Relaxed structures: NbWS4

One point defect at a time was put into NbWS4: W-on-Nb antisite; W vacancy. The perfect cell has 36 atoms. Its lattice was held, and the atoms relaxed.

A neutral W-on-Nb antisite in NbWS4 (P1), 36-atom cell, relaxed in r2SCAN+D3(BJ):
36
Lattice="-1.5386 6.5269 5.4253 -6.3329 -6.5269 0.1609 4.7943 -6.5269 5.2644" pbc="T T T"
S -1.996 -2.423 1.431
S 0.97 -2.423 2.273
S -5.327 -5.745 2.351
S -5.361 -2.408 2.388
Nb -0.767 -4.125 2.741
W -0.752 -0.784 2.694
Nb -0.754 2.408 2.699
S -2.74 -7.36 4.095
S -2.767 -4.129 4.149
S -2.737 -0.79 4.058
S -2.755 2.424 4.131
S -2.77 -10.593 4.174
S 0.208 -7.36 4.931
S 0.224 -0.79 4.898
S 0.199 -4.13 4.992
S 0.198 2.425 4.969
S -6.11 -0.769 5.05
W -1.524 -12.244 5.419
W -1.533 -8.948 5.449
W -1.525 -5.765 5.419
Nb -1.535 -2.421 5.45
W -1.521 0.782 5.405
Nb -1.535 4.124 5.446
S 2.814 -5.744 6.608
S 2.821 -2.408 6.655
S -3.51 -5.72 6.785
S -3.507 0.771 6.783
S -3.539 -2.421 6.853
S -0.55 -5.721 7.624
S -0.55 0.771 7.621
S -0.559 -2.42 7.698
W -2.287 -7.3 8.103
W -2.296 -0.812 8.141
Nb -2.31 -4.076 8.19
S 2.061 -0.768 9.317
S -1.346 -4.065 10.441

A neutral W-on-Nb antisite in NbWS4 (P1), 36-atom cell, relaxed in rVV10:
36
Lattice="-1.5614 6.614 5.4986 -6.3825 -6.614 0.1756 4.8212 -6.6141 5.3232" pbc="T T T"
S -2.025 -2.456 1.445
S 0.987 -2.457 2.301
S -5.364 -5.82 2.4
S -5.393 -2.443 2.433
W -0.763 -0.8 2.731
Nb -0.766 2.445 2.738
Nb -0.777 -4.174 2.776
S -2.779 -0.802 4.116
S -2.811 -10.734 4.224
S -2.782 -7.456 4.15
S -2.808 -4.182 4.2
S -2.797 2.458 4.183
S 0.211 -7.456 5
S 0.227 -0.802 4.969
S 0.204 2.459 5.036
S 0.205 -4.183 5.057
S -6.156 -0.781 5.136
W -1.547 -12.406 5.493
W -1.555 -9.07 5.522
W -1.549 -5.836 5.495
Nb -1.557 -2.457 5.522
W -1.544 0.798 5.479
Nb -1.557 4.175 5.518
S 2.812 -5.819 6.689
S 2.816 -2.444 6.73
S -3.564 -5.797 6.88
S -3.591 -2.455 6.941
S -3.56 0.783 6.877
S -0.559 -5.798 7.733
S -0.559 0.784 7.728
S -0.565 -2.455 7.801
W -2.322 -7.403 8.215
W -2.33 -0.825 8.25
Nb -2.344 -4.129 8.297
S 2.046 -0.781 9.433
S -1.363 -4.12 10.579

A neutral W vacancy in NbWS4 (P1), 36-atom cell, relaxed in r2SCAN+D3(BJ):
35
Lattice="-1.5386 6.5269 5.4253 -6.3329 -6.5269 0.1609 4.7943 -6.5269 5.2644" pbc="T T T"
S -2.012 -2.416 1.437
S 0.973 -2.418 2.303
S -5.313 -5.769 2.384
S -5.311 -2.508 2.396
Nb -0.769 -4.105 2.738
W -0.76 -0.776 2.708
Nb -0.734 2.394 2.72
S -2.757 -10.701 4.12
S -2.736 -7.305 4.098
S -2.781 -4.057 4.098
S -2.753 -0.777 4.068
S -2.751 2.445 4.129
S 0.197 -7.303 4.918
S 0.218 -0.785 4.913
S 0.227 -4.057 4.97
S 0.215 2.429 4.991
S -6.118 -0.805 5.159
W -1.515 -5.662 5.363
W -1.524 0.782 5.406
W -1.556 -12.317 5.47
Nb -1.548 -8.99 5.486
Nb -1.545 -2.4 5.455
Nb -1.53 4.127 5.479
S -3.457 -5.712 6.716
S 2.786 -5.736 6.653
S 2.816 -2.49 6.667
S -3.517 0.794 6.762
S -3.561 -2.383 6.864
S -0.567 -5.711 7.547
S -0.542 0.791 7.607
S -0.57 -2.393 7.708
Nb -2.305 -4.108 8.108
W -2.3 -0.76 8.113
S 2.077 -0.774 9.378
S -1.35 -4.186 10.376

A neutral W vacancy in NbWS4 (P1), 36-atom cell, relaxed in rVV10:
35
Lattice="-1.5614 6.614 5.4986 -6.3825 -6.614 0.1756 4.8212 -6.6141 5.3232" pbc="T T T"
S -2.044 -2.451 1.453
S 0.99 -2.453 2.333
S -5.349 -5.845 2.429
S -5.35 -2.535 2.445
W -0.772 -0.792 2.745
Nb -0.779 -4.156 2.771
Nb -0.747 2.429 2.751
S -2.795 -0.787 4.123
S -2.798 -10.838 4.174
S -2.778 -7.404 4.157
S -2.819 -4.112 4.154
S -2.792 2.478 4.18
S 0.202 -7.403 4.989
S 0.231 -4.111 5.038
S 0.221 -0.794 4.982
S 0.217 2.462 5.054
S -6.172 -0.819 5.227
W -1.538 -5.741 5.443
W -1.577 -12.476 5.54
Nb -1.566 -2.432 5.527
W -1.549 0.797 5.484
Nb -1.569 -9.109 5.558
Nb -1.554 4.172 5.553
S 2.783 -5.815 6.728
S 2.815 -2.519 6.742
S -3.505 -5.789 6.817
S -3.572 0.803 6.858
S -3.613 -2.417 6.952
S -0.58 -5.79 7.66
S -0.551 0.802 7.716
S -0.576 -2.427 7.81
Nb -2.339 -4.155 8.221
W -2.335 -0.776 8.226
S 2.074 -0.79 9.488
S -1.367 -4.236 10.518
